Computed properties of Ir4Ni5 (I4/mmm)

The starting structure is a calculated one from the Alexandria database (agm005537060).

Our DFT code relaxed the cell in r2SCAN, with our DFT code's soft PAW datasets, plane waves to 500 eV, Gaussian smearing of 0.1 eV. A copy was also relaxed with the hybrid HSE06 (our DFT code), the machine-learned potential PET-OMat-S and the hybrid HSEsol (our DFT code).

Computing times, on virtual CPUs of a shared AMD EPYC server
Method | k-points | One run
r2SCAN (our DFT code) | 10×10×10 | 83 s on 1 CPU
r2SCAN (VASP) | 10×10×10 | not given
r2SCAN-L (VASP) | 10×10×10 | not given
r2SCAN+rVV10 (our DFT code) | 10×10×10 | 48 s on 1 CPU
HSE06 (our DFT code) | 10×10×10 | 54 s on 16 CPUs
HSEsol (our DFT code) | 10×10×10 | 56 s on 16 CPUs
PET-OMat-S | n/a | under 1 s on 1 CPU
One run is the wall time to compute the 9-atom cell from scratch, at fixed geometry with those k-points, plus any analysis of its bands, orbitals and charges, which differs between methods.

The properties listed below are for a state with no moment on Ni. HSE06 tends to make a metal's bands too wide and its moments too large, so a GGA is often nearer to measurement. HSEsol tends to make a metal's bands too wide and its moments too large, so a GGA is often nearer to measurement. HSEsol is HSE06's screened hybrid on PBEsol in place of PBE. The density of states is a broadened average over interpolated bands, and can be 20% or more from the value at the Fermi level itself.

data_Ir4Ni5
_symmetry_space_group_name_H-M 'I4/mmm'
_symmetry_Int_Tables_number 139
_cell_length_a 7.805
_cell_length_b 7.805
_cell_length_c 3.621
_cell_angle_alpha 90
_cell_angle_beta 90
_cell_angle_gamma 90
loop_
_atom_site_label
_atom_site_fract_x
_atom_site_fract_y
_atom_site_fract_z
Ni1 0 0 0
Ni2 0 0.3327 0
Ir1 0.3344 0.3344 0

At 0 K, PET-OMat-S finds no imaginary vibration in a supercell of 72 atoms. In r2SCAN it is unstable against its elements.

Property | r2SCAN | HSE06 | PET-OMat-S | HSEsol
Formation energy (eV/atom) | 0.037 | 0.146 | −0.004 | n/a
Volume per atom (Å³) | 12.26 | 12.14 | 12.55 | 11.85
Bulk modulus (GPa) | n/a | n/a | 255 | n/a
Density of states within 0.4 eV of E_F (states/eV per atom) | 1.39 | 0.87 | n/a | 0.85

It has no band gap in r2SCAN, and the states at the Fermi level are mainly Ni d and Ir d. It has none in HSE06 or HSEsol either.